Ca2CuGa3Al4 (P-4m2)

The starting structure is a calculated one from the Alexandria database (agm004528931).

Method
We optimised the atoms and lattice with plane-wave r2SCAN, keeping the symmetry. For comparison we relaxed it with the hybrid HSE06, PBEsol and the machine-learned potential PET-OMat-S.

Computing times, on virtual CPUs of a shared AMD EPYC server
Method | k-points | One run
r2SCAN | 8×8×3 | 51 s on 1 CPU
PBEsol | 8×8×3 | 35 s on 1 CPU
r2SCAN+rVV10 | 8×8×3 | 42 s on 1 CPU
HSE06 | 8×8×3 | 94 s on 6 CPUs
PET-OMat-S | n/a | under 1 s on 1 CPU
One run is the wall time to compute the 10-atom cell from scratch, at fixed geometry with those k-points, plus any analysis of its bands, orbitals and charges, which differs between methods.

HSE06 tends to make a metal's bands too wide and its moments too large, so a GGA is often nearer to measurement. The density of states is a broadened average over interpolated bands, and can be 20% or more from the value at the Fermi level itself.

Structure
The crystal is tetragonal (P-4m2). Its primitive cell in JSON:
{"lattice_angstrom": [[4.1747, 0.0, 0.0], [0.0, 4.1747, 0.0], [0.0, 0.0, 11.0159]], "species": ["Al", "Al", "Al", "Al", "Ca", "Ca", "Cu", "Ga", "Ga", "Ga"], "fractional": [[0.5, 0.5, 0.5], [0.0, 0.0, 0.5], [0.0, 0.5, 0.871], [0.5, 0.0, 0.129], [0.0, 0.5, 0.2423], [0.5, 0.0, 0.7577], [0.0, 0.0, 0.0], [0.5, 0.5, 0.0], [0.0, 0.5, 0.6426], [0.5, 0.0, 0.3574]]}

Properties
Property | r2SCAN | HSE06 | PBEsol | PET-OMat-S
Formation energy (eV/atom) | −0.375 | −0.345 | −0.335 | −0.315
Volume per atom (Å³) | 19.20 | 19.53 | 18.90 | 19.68
Bulk modulus (GPa) | 69 | 65 | 68 | 60
Density of states at E_F (states/eV per atom) | 0.21 | 0.18 | 0.22 | n/a
Shear modulus (GPa) | 39 | 42 | 29 | 28
Debye temperature from elasticity (K) | 385 | 400 | 333 | 330
Highest phonon at Γ (cm⁻¹) | n/a | 341 | 342 | 323

It has no band gap in r2SCAN. It has none in HSE06 either.

Stability
At 0 K, PBEsol finds no imaginary vibration at the zone centre.